Relaxed structures: GeCr2SiTe6

Sheets with different numbers of (0001) layers were taken from layered GeCr2SiTe6, stacked as in the bulk. Each sheet stands free in vacuum, and its atoms and in-plane lattice relaxed.

A sheet of GeCr2SiTe6 (R3), 1 layer, spin-polarized, relaxed in rVV10:
10
Lattice="6.9064 0 0 -3.4532 5.9811 0 0 0 16.4695" pbc="T T F"
Te 4.316 0 6.488
Te 1.295 2.243 6.488
Te -2.158 3.738 6.488
Ge 0 0 7.058
Cr 3.453 1.994 8.239
Cr 0 3.987 8.238
Si 0 0 9.424
Te 2.496 0 9.983
Te -1.248 2.161 9.983
Te 2.205 3.82 9.983

A sheet of GeCr2SiTe6 (R3), 2 layers, spin-polarized, relaxed in rVV10:
20
Lattice="6.9203 0 0 -3.4601 5.9931 0 0 0 23.3555" pbc="T T F"
Te 1.291 2.251 6.47
Te -2.156 3.749 6.47
Te 0.865 5.986 6.47
Ge 0 0 7.034
Cr 3.46 1.998 8.206
Cr 0 3.995 8.228
Si 0 0 9.403
Te 2.499 0.013 9.954
Te 5.66 2.157 9.954
Te 2.222 3.823 9.954
Te 0.872 1.99 13.401
Te -2.173 4.243 13.401
Te 1.301 5.754 13.401
Ge 3.46 1.998 13.971
Cr 0 3.995 15.134
Cr 0 0 15.151
Si 3.46 1.998 16.338
Te -0.959 2.003 16.886
Te 2.205 4.161 16.886
Te -1.246 5.822 16.886
